Relaxed structures: PtAl2

In PtAl2, one Al atom in 16 was replaced by Zn, Cd or Hg. All runs used one cell of 24 atoms, in which the atoms and the lattice relaxed.

Zn substituting for Al in PtAl2 (Fm-3m), 1 in 16, relaxed in r2SCAN (VASP):
{"group": "F-43m", "cell": {"a": 11.802}, "sites": [["Al", "4b", 0, 0, 0.5], ["Al", "4c", 0.25, 0.25, 0.25], ["Al", "4d", 0.25, 0.25, 0.75], ["Al", "24f", 0, 0, 0.2498], ["Al", "24g", 0.0013, 0.25, 0.75], ["Pt", "16e", 0.1251, 0.1251, 0.6251], ["Pt", "16e", 0.127, 0.127, 0.127], ["Zn", "4a", 0, 0, 0]]}

Zn substituting for Al in PtAl2 (Fm-3m), 1 in 16, relaxed in PBEsol (VASP):
{"group": "F-43m", "cell": {"a": 11.789}, "sites": [["Al", "4b", 0, 0, 0.5], ["Al", "4c", 0.25, 0.25, 0.25], ["Al", "4d", 0.25, 0.25, 0.75], ["Al", "24f", 0, 0, 0.2492], ["Al", "24g", 0.0011, 0.25, 0.75], ["Pt", "16e", 0.125, 0.125, 0.625], ["Pt", "16e", 0.1268, 0.1268, 0.1268], ["Zn", "4a", 0, 0, 0]]}

Zn substituting for Al in PtAl2 (Fm-3m), 1 in 16, relaxed in BEEF-vdW (VASP):
{"group": "F-43m", "cell": {"a": 11.926}, "sites": [["Al", "4b", 0, 0, 0.5], ["Al", "4c", 0.25, 0.25, 0.25], ["Al", "4d", 0.25, 0.25, 0.75], ["Al", "24f", 0, 0, 0.2501], ["Al", "24g", 0.0014, 0.25, 0.75], ["Pt", "16e", 0.1251, 0.1251, 0.6251], ["Pt", "16e", 0.1274, 0.1274, 0.1274], ["Zn", "4a", 0, 0, 0]]}

Cd substituting for Al in PtAl2 (Fm-3m), 1 in 16, relaxed in r2SCAN (VASP):
{"group": "F-43m", "cell": {"a": 11.868}, "sites": [["Al", "4b", 0, 0, 0.5], ["Al", "4c", 0.25, 0.25, 0.25], ["Al", "4d", 0.25, 0.25, 0.75], ["Al", "24f", 0, 0, 0.253], ["Al", "24g", 0.002, 0.25, 0.75], ["Cd", "4a", 0, 0, 0], ["Pt", "16e", 0.1253, 0.1253, 0.6253], ["Pt", "16e", 0.1302, 0.1302, 0.1302]]}

Cd substituting for Al in PtAl2 (Fm-3m), 1 in 16, relaxed in PBEsol (VASP):
{"group": "F-43m", "cell": {"a": 11.851}, "sites": [["Al", "4b", 0, 0, 0.5], ["Al", "4c", 0.25, 0.25, 0.25], ["Al", "4d", 0.25, 0.25, 0.75], ["Al", "24f", 0, 0, 0.2519], ["Al", "24g", 0.0019, 0.25, 0.75], ["Cd", "4a", 0, 0, 0], ["Pt", "16e", 0.1252, 0.1252, 0.6252], ["Pt", "16e", 0.13, 0.13, 0.13]]}

Cd substituting for Al in PtAl2 (Fm-3m), 1 in 16, relaxed in BEEF-vdW (VASP):
{"group": "F-43m", "cell": {"a": 11.993}, "sites": [["Al", "4b", 0, 0, 0.5], ["Al", "4c", 0.25, 0.25, 0.25], ["Al", "4d", 0.25, 0.25, 0.75], ["Al", "24f", 0, 0, 0.253], ["Al", "24g", 0.0022, 0.25, 0.75], ["Cd", "4a", 0, 0, 0], ["Pt", "16e", 0.1253, 0.1253, 0.6253], ["Pt", "16e", 0.1306, 0.1306, 0.1306]]}

Hg substituting for Al in PtAl2 (Fm-3m), 1 in 16, relaxed in r2SCAN (VASP):
{"group": "F-43m", "cell": {"a": 11.878}, "sites": [["Al", "4b", 0, 0, 0.5], ["Al", "4c", 0.25, 0.25, 0.25], ["Al", "4d", 0.25, 0.25, 0.75], ["Al", "24f", 0, 0, 0.2533], ["Al", "24g", 0.0019, 0.25, 0.75], ["Hg", "4a", 0, 0, 0], ["Pt", "16e", 0.1254, 0.1254, 0.6254], ["Pt", "16e", 0.1309, 0.1309, 0.1309]]}

Hg substituting for Al in PtAl2 (Fm-3m), 1 in 16, relaxed in PBEsol (VASP):
{"group": "F-43m", "cell": {"a": 11.862}, "sites": [["Al", "4b", 0, 0, 0.5], ["Al", "4c", 0.25, 0.25, 0.25], ["Al", "4d", 0.25, 0.25, 0.75], ["Al", "24f", 0, 0, 0.2521], ["Al", "24g", 0.0018, 0.25, 0.75], ["Hg", "4a", 0, 0, 0], ["Pt", "16e", 0.1254, 0.1254, 0.6254], ["Pt", "16e", 0.1307, 0.1307, 0.1307]]}

Hg substituting for Al in PtAl2 (Fm-3m), 1 in 16, relaxed in BEEF-vdW (VASP):
{"group": "F-43m", "cell": {"a": 12.006}, "sites": [["Al", "4b", 0, 0, 0.5], ["Al", "4c", 0.25, 0.25, 0.25], ["Al", "4d", 0.25, 0.25, 0.75], ["Al", "24f", 0, 0, 0.2535], ["Al", "24g", 0.0022, 0.25, 0.75], ["Hg", "4a", 0, 0, 0], ["Pt", "16e", 0.1255, 0.1255, 0.6255], ["Pt", "16e", 0.1315, 0.1315, 0.1315]]}
